Relaxed structures: GeSi5

A uniaxial stress strained GeSi5 along [110]. Positive strain is tensile. Indices refer to the conventional cell of the ordered crystal (I-4m2). On the cubic axes of the simpler crystal in which Si and Ge aren't told apart, [110] is of the type <100>. The atoms and the rest of the lattice relaxed, so that the only stress is the imposed one.

GeSi5 (I-4m2), -1% uniaxial strain along [110], relaxed in r2SCAN (VASP):
{"group": "F222", "cell": {"a": 5.421, "b": 5.49, "c": 16.452}, "sites": [["Ge", "4a", 0, 0, 0], ["Si", "4d", 0.25, 0.25, 0.75], ["Si", "8g", 0, 0, 0.3325], ["Si", "8h", 0.25, 0.25, 0.0855]]}

GeSi5 (I-4m2), -1% uniaxial strain along [110], relaxed in PBEsol (VASP):
{"group": "F222", "cell": {"a": 5.417, "b": 5.488, "c": 16.437}, "sites": [["Ge", "4a", 0, 0, 0], ["Si", "4d", 0.25, 0.25, 0.75], ["Si", "8g", 0, 0, 0.3325], ["Si", "8h", 0.25, 0.25, 0.0854]]}

GeSi5 (I-4m2), -2% uniaxial strain along [110], relaxed in r2SCAN (VASP):
{"group": "F222", "cell": {"a": 5.366, "b": 5.506, "c": 16.499}, "sites": [["Ge", "4a", 0, 0, 0], ["Si", "4d", 0.25, 0.25, 0.75], ["Si", "8g", 0, 0, 0.3325], ["Si", "8h", 0.25, 0.25, 0.0854]]}

GeSi5 (I-4m2), -2% uniaxial strain along [110], relaxed in PBEsol (VASP):
{"group": "F222", "cell": {"a": 5.363, "b": 5.504, "c": 16.486}, "sites": [["Ge", "4a", 0, 0, 0], ["Si", "4d", 0.25, 0.25, 0.75], ["Si", "8g", 0, 0, 0.3325], ["Si", "8h", 0.25, 0.25, 0.0854]]}

GeSi5 (I-4m2), -3% uniaxial strain along [110], relaxed in r2SCAN (VASP):
{"group": "F222", "cell": {"a": 5.311, "b": 5.522, "c": 16.547}, "sites": [["Ge", "4a", 0, 0, 0], ["Si", "4d", 0.25, 0.25, 0.75], ["Si", "8g", 0, 0, 0.3325], ["Si", "8h", 0.25, 0.25, 0.0854]]}

GeSi5 (I-4m2), -3% uniaxial strain along [110], relaxed in PBEsol (VASP):
{"group": "F222", "cell": {"a": 5.308, "b": 5.521, "c": 16.537}, "sites": [["Ge", "4a", 0, 0, 0], ["Si", "4d", 0.25, 0.25, 0.75], ["Si", "8g", 0, 0, 0.3325], ["Si", "8h", 0.25, 0.25, 0.0854]]}

GeSi5 (I-4m2), -3% uniaxial strain along [110], other dimensions held, relaxed in r2SCAN (VASP):
{"group": "F222", "cell": {"a": 5.311, "b": 5.475, "c": 16.409}, "sites": [["Ge", "4a", 0, 0, 0], ["Si", "4d", 0.25, 0.25, 0.75], ["Si", "8g", 0, 0, 0.3325], ["Si", "8h", 0.25, 0.25, 0.0854]]}

GeSi5 (I-4m2), -3% uniaxial strain along [110], other dimensions held, relaxed in PBEsol (VASP):
{"group": "F222", "cell": {"a": 5.308, "b": 5.472, "c": 16.389}, "sites": [["Ge", "4a", 0, 0, 0], ["Si", "4d", 0.25, 0.25, 0.75], ["Si", "8g", 0, 0, 0.3325], ["Si", "8h", 0.25, 0.25, 0.0854]]}
